Orthorhombic Co3Cu3Bi2 from first principles

This crystal was built from Co3Cu3Sn2 (Amm2; itself made from Ni3Sn by substitution) by replacing Sn by Bi.

Method
Structure relaxed by PBEsol in the program VASP. Relaxed separately: the machine-learned potential PET-OMat-S.

Computing times, on virtual CPUs of a shared Intel Xeon server
Method | k-points | One run
PBEsol (VASP) | 9×8×8 | 2.9 min on 8 CPUs
PET-OMat-S | n/a | under 1 s on 1 CPU
One run is the wall time to compute the 8-atom cell from scratch, at fixed geometry with those k-points, plus any analysis of its bands, orbitals and charges, which differs between methods.

A machine-learned potential finds that this structure, once disturbed, distorts and gains at least 42 meV per atom. The density of states is a broadened average over interpolated bands, and can be 20% or more from the value at the Fermi level itself. The spins were started parallel, and another order may lie lower.

Structure
The crystal is orthorhombic, Amm2 (No. 38), with a = 4.118 Å, b = 5.852 Å, c = 9.779 Å. Its sites are Co 4e (1/2, 0.299, 0.423), 2a (0, 0, 0.847); Cu 4d (0, 0.207, 0.075), 2b (1/2, 0, 0.153); Bi 2b (1/2, 0, 0.660), 2a (0, 0, 0.343).

Stability
At 0 K, PET-OMat-S finds almost no stiffness against one strain. In PBEsol it is unstable against its elements.

Properties
Property | PBEsol | PET-OMat-S
Formation energy (eV/atom) | 0.319 | 0.333
Spin moment per atom (μB) | 0.53 | n/a
Volume per atom (Å³) | 14.73 | 15.63
Density of states at E_F (states/eV per atom) | 1.09 | n/a

It has no band gap in PBEsol, and the states at the Fermi level are mainly Co d.